Crystal record: Ga4Al2P3Sb3 (P-4m2)

Ga4Al2P3Sb3 was derived from Ga4Al2P3As3 (P-4m2; itself made from GaAs by substitution) by replacing As by Sb.

How was it computed?
VASP relaxed the cell in PBE, with PBE PAW potentials (Al, P, Ga_d, Sb), a 450 eV cutoff, Gaussian smearing of 0.02 eV. That geometry also served for the hybrid HSE06@PBE (GPAW). A copy was also relaxed with the machine-learned potential SevenNet-0.

Computing times, on virtual CPUs of a shared server
Method | k-points | One run
PBE (VASP) | 7×7×2 | not given
HSE06@PBE (GPAW) | 4×4×1 | 1.8 min on 2 CPUs
SevenNet-0 | n/a | under 1 s on 1 CPU
One run is the wall time to compute the 12-atom cell from scratch, at fixed geometry with those k-points, plus any analysis of its bands, orbitals and charges, which differs between methods.

The formation energy's elemental references include orthorhombic P.

Where are the atoms?
The crystal is tetragonal (P-4m2). Its primitive cell in POSCAR format:
Ga4Al2P3Sb3
1.0
4.1395 0 0
0 4.1395 0
0 0 17.6218
Al P Ga Sb
2 3 4 3
Direct
0.5 0 0.7594
0 0.5 0.2406
0.5 0.5 0.1673
0.5 0.5 0.5
0.5 0.5 0.8327
0 0.5 0.9079
0.5 0 0.0921
0.5 0 0.4255
0 0.5 0.5745
0 0 0
0 0 0.3334
0 0 0.6666

Al has 2 P at 2.44 and 2 Sb at 2.64 Å; Ga has 2 P at 2.45 to 2.46 and 2 Sb at 2.63 Å.

What is known of its stability?
At 0 K, SevenNet-0 finds no imaginary vibration in a supercell of 48 atoms.

What does the calculation predict?
Property | PBE | HSE06@PBE | SevenNet-0
Band gap (eV) | 0.24 | 0.85 | n/a
Formation energy (eV/atom) | −0.250 | n/a | −0.271
Volume per atom (Å³) | 25.16 | n/a | 24.85
Bulk modulus (GPa) | n/a | n/a | 57

The PBE gap is so narrow that the bands may be crossed or inverted.